Relaxed structures: B2SbAs

One point defect at a time was put into B2SbAs: B vacancy (next to 1 As and 3 Sb); B vacancy (next to 3 As and 1 Sb). The perfect cell has 32 atoms. Its lattice was held, and the atoms relaxed.

A neutral B vacancy (next to 1 As and 3 Sb) in B2SbAs (R3m), 32-atom cell, spin-polarized, relaxed in r2SCAN (VASP):
{"group": "R3m", "cell": {"a": 7.12, "c": 34.866}, "sites": [["As", "3a", 0, 0, 0.4357], ["As", "3a", 0, 0, 0.6905], ["As", "9b", 0.0002, 0.5001, 0.4357], ["As", "9b", 0.1667, 0.3335, 0.0237], ["B", "3a", 0, 0, 0.005], ["B", "3a", 0, 0, 0.2495], ["B", "3a", 0, 0, 0.7501], ["B", "9b", 0.0005, 0.5002, 0.0052], ["B", "9b", 0.0005, 0.5003, 0.4948], ["B", "9b", 0.167, 0.3339, 0.5829], ["B", "9b", 0.168, 0.336, 0.0836], ["Sb", "3a", 0, 0, 0.1847], ["Sb", "3a", 0, 0, 0.9393], ["Sb", "9b", 0.0001, 0.5, 0.9395], ["Sb", "9b", 0.0122, 0.5061, 0.1848]]}

A neutral B vacancy (next to 1 As and 3 Sb) in B2SbAs (R3m), 32-atom cell, spin-polarized, relaxed in PBEsol (VASP):
{"group": "R3m", "cell": {"a": 7.095, "c": 34.771}, "sites": [["As", "3a", 0, 0, 0.4362], ["As", "3a", 0, 0, 0.6904], ["As", "9b", 0.0002, 0.5001, 0.4356], ["As", "9b", 0.1669, 0.3337, 0.0237], ["B", "3a", 0, 0, 0.0051], ["B", "3a", 0, 0, 0.2495], ["B", "3a", 0, 0, 0.7501], ["B", "9b", 0.0005, 0.5002, 0.0052], ["B", "9b", 0.0011, 0.5006, 0.4948], ["B", "9b", 0.1668, 0.3335, 0.5827], ["B", "9b", 0.1679, 0.3359, 0.0838], ["Sb", "3a", 0, 0, 0.1847], ["Sb", "3a", 0, 0, 0.9392], ["Sb", "9b", 0.0149, 0.5075, 0.1846], ["Sb", "9b", 0.1667, 0.3333, 0.2729]]}

A neutral B vacancy (next to 3 As and 1 Sb) in B2SbAs (R3m), 32-atom cell, relaxed in r2SCAN (VASP):
{"group": "R3m", "cell": {"a": 7.12, "c": 34.866}, "sites": [["As", "3a", 0, 0, 0.1903], ["As", "3a", 0, 0, 0.9365], ["As", "9b", 0.0005, 0.5003, 0.9353], ["As", "9b", 0.1716, 0.3431, 0.5237], ["B", "3a", 0, 0, 0.2496], ["B", "3a", 0, 0, 0.7493], ["B", "3a", 0, 0, 0.9949], ["B", "9b", 0.0003, 0.5002, 0.9943], ["B", "9b", 0.0026, 0.5013, 0.505], ["B", "9b", 0.1673, 0.3347, 0.5826], ["B", "9b", 0.1684, 0.3367, 0.0833], ["Sb", "3a", 0, 0, 0.4431], ["Sb", "3a", 0, 0, 0.6847], ["Sb", "9b", 0.1667, 0.3335, 0.7728], ["Sb", "9b", 0.1674, 0.3347, 0.0185]]}

A neutral B vacancy (next to 3 As and 1 Sb) in B2SbAs (R3m), 32-atom cell, relaxed in PBEsol (VASP):
{"group": "R3m", "cell": {"a": 7.095, "c": 34.771}, "sites": [["As", "3a", 0, 0, 0.1901], ["As", "3a", 0, 0, 0.9362], ["As", "9b", 0.0004, 0.5002, 0.9351], ["As", "9b", 0.1699, 0.3397, 0.5234], ["B", "3a", 0, 0, 0.2496], ["B", "3a", 0, 0, 0.7493], ["B", "3a", 0, 0, 0.9949], ["B", "9b", 0.0004, 0.5002, 0.9943], ["B", "9b", 0.0022, 0.5011, 0.505], ["B", "9b", 0.1672, 0.3345, 0.5826], ["B", "9b", 0.169, 0.3379, 0.0833], ["Sb", "3a", 0, 0, 0.4443], ["Sb", "3a", 0, 0, 0.6847], ["Sb", "9b", 0.1668, 0.3337, 0.773], ["Sb", "9b", 0.1674, 0.3348, 0.0187]]}
